Crystal record: BiSbAsPO8 (Pm)

This crystal was built from BiSbAs2O8 (Pm; itself made from SbPO4 by substitution) by replacing 50% of the As by P in an ordered pattern.

Structure relaxed by PBEsol in a DFT program. Also run on that structure: the hybrid HSE06. Relaxed separately: the machine-learned potential SevenNet-l3i5.

Computing times, on virtual CPUs of a shared Intel Xeon (Granite Rapids) server
Method | k-points | One run
PBEsol | 5×4×5 | 2.8 min on 1 CPU
r2SCAN+D4 | 5×4×5 | 97 s on 1 CPU
HSE06 | 3×2×3 | 95 s on 4 CPUs
SevenNet-l3i5 | n/a | under 1 s on 1 CPU
One run is the wall time to compute the 12-atom cell from scratch, at fixed geometry with those k-points, plus any analysis of its bands, orbitals and charges, which differs between methods.

A machine-learned potential finds that this structure, once disturbed, distorts and gains at least 5 meV per atom. The HSE06 k-mesh misses a band edge, which was reached by a step of 0.26 eV along the PBEsol bands. Spin-orbit coupling is left out of the properties listed below, though the crystal holds Bi. The formation energy's elemental references include orthorhombic P. In PBEsol, the conduction edge lies off the points of symmetry and was only roughly located, which at times puts the electron mass 10% or more off.

{"space_group": "Pm (No. 6)", "abc_angstrom": [4.761, 7.114, 5.032], "angles": [90, 97.63, 90], "sites": [["O", "2c", 0.8408, 0.3202, 0.8048], ["O", "2c", 0.1682, 0.1715, 0.2183], ["O", "1b", 0.784, 0.5, 0.2919], ["O", "1a", 0.2298, 0, 0.6786], ["O", "1b", 0.3419, 0.5, 0.562], ["O", "1a", 0.6259, 0, 0.4122], ["P", "1a", 0.2993, 0, 0.3837], ["As", "1b", 0.7013, 0.5, 0.6131], ["Sb", "1b", 0.1601, 0.5, 0.148], ["Bi", "1a", 0.8399, 0, 0.8644]]}

At 0 K, PBEsol finds it unstable, with imaginary vibration at the zone centre (down to 70i cm⁻¹).

Method | Band gap (eV) | Formation energy (eV/atom) | Volume per atom (Å³) | Harmonic-mean electron mass (m_e)
PBEsol | 3.29 | −1.639 | 14.08 | 0.878
HSE06 | 4.66 | n/a | n/a | n/a
SevenNet-l3i5 | n/a | −1.584 | 14.94 | n/a

In PBEsol the gap is indirect; the valence edge is mainly O p and Sb s.